Hg4SSe3 (Pm)

Hg4SSe3 was modelled from Zn4SSe3 (Pm; itself made from ZnSe by substitution) by replacing Zn by Hg.

How was it computed?
The geometry is from PBEsol (VASP, 450 eV cutoff) under symmetry constraints. Values from the machine-learned potential PET-MAD-S 1.6+D3(BJ) follow a separate relaxation.

Computing times, on virtual CPUs of a shared server
Method | k-points | One run
PBEsol (VASP) | 4×7×4 | not given
r2SCAN (GPAW) | 4×7×4 | 3.6 min on 8 CPUs
PET-MAD-S 1.6+D3(BJ) | n/a | under 1 s on 1 CPU
One run is the wall time to compute the 8-atom cell from scratch, at fixed geometry with those k-points, plus any analysis of its bands, orbitals and charges, which differs between methods.

The formation energy's elemental references include the S8 molecule.

Where are the atoms?
The crystal is monoclinic (Pm). Its primitive cell in fractional coordinates:
a, b, c = 7.03, 4.297, 7.449 Å; α, β, γ = 90°, 90.03°, 90°
S 0.1208 0.5 0.8314
Hg 0.0048 0 0.6748
Hg 0.4838 0.5 0.8326
Hg 0.0068 0.5 0.1578
Hg 0.5057 0 0.3346
Se 0.6248 0 0.6711
Se 0.6272 0.5 0.1623
Se 0.1261 0 0.3353

What is known of its stability?
At 0 K, PBEsol finds no imaginary vibration at the zone centre.

What does the calculation predict?
Property | PBEsol | PET-MAD-S 1.6+D3(BJ)
Formation energy (eV/atom) | −0.185 | −0.248
Volume per atom (Å³) | 28.13 | 28.36
Bulk modulus (GPa) | 53 | 51
Highest TO phonon at Γ (cm⁻¹) | 246 | 249

It has no band gap in PBEsol. The force field Stillinger-Weber disagrees on the highest TO phonon at Γ, giving 332 cm⁻¹.